Relaxed structures: MgTe

In MgTe, a fraction x of the Te atoms was replaced by S. Every composition used one cell of 12 atoms with 6 of these sites, and the atoms and the lattice relaxed.

Mg3Te2S (Cc), relaxed in PBEsol (our DFT code):
{"group": "Cc", "cell": {"a": 7.544, "b": 13.113, "c": 7.508, "beta": 109.04}, "sites": [["Mg", "4a", 0.2207, 0.4156, 0.9869], ["Mg", "4a", 0.2589, 0.2327, 0.4866], ["Mg", "4a", 0.2686, 0.0677, 0.0245], ["S", "4a", 0.3751, 0.0777, 0.3749], ["Te", "4a", 0.3735, 0.2434, 0.8759], ["Te", "4a", 0.3781, 0.4152, 0.3762]]}

Mg2TeS (Cm), relaxed in r2SCAN (our DFT code):
{"group": "Cm", "cell": {"a": 7.414, "b": 12.855, "c": 7.38, "beta": 109.09}, "sites": [["Mg", "2a", 0.3056, 0, 0.9874], ["Mg", "2a", 0.3629, 0.5, 0.5146], ["Mg", "4b", 0.3116, 0.1848, 0.4767], ["Mg", "4b", 0.3519, 0.35, 0.0208], ["S", "2a", 0.4573, 0.5, 0.8738], ["S", "4b", 0.4587, 0.3398, 0.3756], ["Te", "2a", 0.4604, 0, 0.3809], ["Te", "4b", 0.4598, 0.1727, 0.8736]]}

Mg2TeS (Cm), relaxed in LDA (CP2K):
{"group": "Cm", "cell": {"a": 7.374, "b": 12.792, "c": 7.328, "beta": 109.07}, "sites": [["Mg", "2a", 0.3069, 0, 0.9857], ["Mg", "2a", 0.3607, 0.5, 0.5157], ["Mg", "4b", 0.3102, 0.1849, 0.4755], ["Mg", "4b", 0.3534, 0.3497, 0.0211], ["S", "2a", 0.4583, 0.5, 0.8746], ["S", "4b", 0.4578, 0.34, 0.3766], ["Te", "2a", 0.4587, 0, 0.3806], ["Te", "4b", 0.4613, 0.1728, 0.8735]]}

Mg6TeS5 (Cm), relaxed in PBEsol (our DFT code):
{"group": "Cm", "cell": {"a": 7.063, "b": 12.274, "c": 7.058, "beta": 109.14}, "sites": [["Mg", "2a", 0.1606, 0, 0.4682], ["Mg", "2a", 0.1969, 0.5, 0.0104], ["Mg", "4b", 0.1543, 0.1842, 0.0094], ["Mg", "4b", 0.1666, 0.3347, 0.501], ["S", "2a", 0.2928, 0.5, 0.3766], ["S", "4b", 0.2908, 0.3348, 0.872], ["S", "4b", 0.2934, 0.1718, 0.3762], ["Te", "2a", 0.2895, 0, 0.8775]]}
